Crystal record: Sr4Pd4Au4As4BiSb3 (I4mm)

Sr4Pd4Au4As4BiSb3 was built from SrPdCuAsSb (P4/nmm) by replacing Cu by Au, then replacing 25% of the Sb by Bi in an ordered pattern.

The geometry is from r2SCAN (our DFT code, 500 eV cutoff) under symmetry constraints. Values from the hybrid HSE06 (our DFT code), PBEsol (our DFT code) and the machine-learned potential SevenNet-0 follow a separate relaxation.

Computing times, on virtual CPUs of a shared AMD EPYC server
Method | k-points | One run
r2SCAN (our DFT code) | 5×5×5 | 2.4 min on 2 CPUs
r2SCAN (VASP) | 5×5×5 | not given
PBEsol (our DFT code) | 5×5×5 | 2.8 min on 1 CPU
v2-sregTM (VASP) | 5×5×5 | not given
r2SCAN+SOC (our DFT code) | 5×5×5 | 2.1 min on 8 CPUs
HSE06 (our DFT code) | 5×5×5 | 95 s on 16 CPUs
HSEsol (our DFT code) | 5×5×5 | 1.7 min on 16 CPUs
SevenNet-0 | n/a | under 1 s on 1 CPU
One run is the wall time to compute the 20-atom cell from scratch, at fixed geometry with those k-points, plus any analysis of its bands, orbitals and charges, which differs between methods.

HSE06 tends to make a metal's bands too wide and its moments too large, so a GGA is often nearer to measurement. The density of states is a broadened average over interpolated bands, and can be 20% or more from the value at the Fermi level itself. The k-mesh alone can make changes of about 3% in the density of states, so its trend here is hardly resolved.

data_Sr4Pd4Au4As4BiSb3
_symmetry_space_group_name_H-M 'I4mm'
_symmetry_Int_Tables_number 107
_cell_length_a 6.649
_cell_length_b 6.649
_cell_length_c 21.002
_cell_angle_alpha 90
_cell_angle_beta 90
_cell_angle_gamma 90
loop_
_atom_site_label
_atom_site_fract_x
_atom_site_fract_y
_atom_site_fract_z
Au1 0 0 0.0555
Au2 0 0 0.5557
Au3 0 0.5 0.4419
As1 0.2499 0.2499 0.4994
Sr1 0 0 0.8792
Sr2 0 0 0.3782
Sr3 0 0.5 0.1209
Pd1 0.265 0.265 0.2523
Bi1 0 0 0.1905
Sb1 0 0 0.6832
Sb2 0 0.5 0.3129

At 0 K, SevenNet-0 finds a vibration that is very soft or unstable.

Property | r2SCAN | HSE06 | PBEsol | SevenNet-0
Formation energy (eV/atom) | −0.680 | −0.700 | −0.642 | −0.615
Volume per atom (Å³) | 23.21 | 23.12 | 22.61 | 24.00
Density of states within 0.4 eV of E_F (states/eV per atom) | 0.40 | 0.34 | 0.40 | n/a

It has no band gap in r2SCAN. It has none in HSE06 or HSEsol either.